Relaxed structures: Co2AgPd

In Co2AgPd, the spins of the Co atoms were started parallel, alternating in sign from one plane of Co to the next, or absent. Indices refer to the conventional cell of the ordered crystal (P2/m). On the hexagonal axes of the simpler crystal in which Pd and Ag aren't told apart, (100) is of the type {0001}. The atoms, the lattice and the sizes of the moments relaxed in each state.

Co2AgPd (P2/m), spins ferromagnetic, relaxed in PBEsol (VASP):
{"group": "P2/m", "cell": {"a": 4.576, "b": 2.656, "c": 4.605, "beta": 109.47}, "sites": [["Ag", "1g", 0.5, 0, 0.5], ["Co", "1a", 0, 0, 0], ["Co", "1f", 0, 0.5, 0.5], ["Pd", "1e", 0.5, 0.5, 0]]}

Co2AgPd (P2/m), spins ferromagnetic, relaxed in PBE (CP2K):
{"group": "P2/m", "cell": {"a": 4.678, "b": 2.709, "c": 4.687, "beta": 109.36}, "sites": [["Ag", "1g", 0.5, 0, 0.5], ["Co", "1a", 0, 0, 0], ["Co", "1f", 0, 0.5, 0.5], ["Pd", "1e", 0.5, 0.5, 0]]}

Co2AgPd (P2/m), spins alternating (001) planes, relaxed in PBEsol (VASP):
{"group": "P2/m", "cell": {"a": 4.604, "b": 2.618, "c": 4.715, "beta": 111.86}, "sites": [["Ag", "1g", 0.5, 0, 0.5], ["Co", "1a", 0, 0, 0], ["Co", "1f", 0, 0.5, 0.5], ["Pd", "1e", 0.5, 0.5, 0]]}

Co2AgPd (P2/m), spins alternating (100) planes, relaxed in PBEsol (VASP):
{"group": "P2/m", "cell": {"a": 4.578, "b": 2.663, "c": 4.608, "beta": 109.62}, "sites": [["Ag", "1g", 0.5, 0, 0.5], ["Co", "1a", 0, 0, 0], ["Co", "1f", 0, 0.5, 0.5], ["Pd", "1e", 0.5, 0.5, 0]]}

Co2AgPd (P2/m), no spin, relaxed in PBEsol (VASP):
{"group": "P2/m", "cell": {"a": 4.512, "b": 2.635, "c": 4.6, "beta": 109.96}, "sites": [["Ag", "1g", 0.5, 0, 0.5], ["Co", "1a", 0, 0, 0], ["Co", "1f", 0, 0.5, 0.5], ["Pd", "1e", 0.5, 0.5, 0]]}

Co2AgPd (P2/m), no spin, relaxed in PBE (CP2K):
{"group": "P2/m", "cell": {"a": 4.608, "b": 2.68, "c": 4.687, "beta": 110.07}, "sites": [["Ag", "1g", 0.5, 0, 0.5], ["Co", "1a", 0, 0, 0], ["Co", "1f", 0, 0.5, 0.5], ["Pd", "1e", 0.5, 0.5, 0]]}
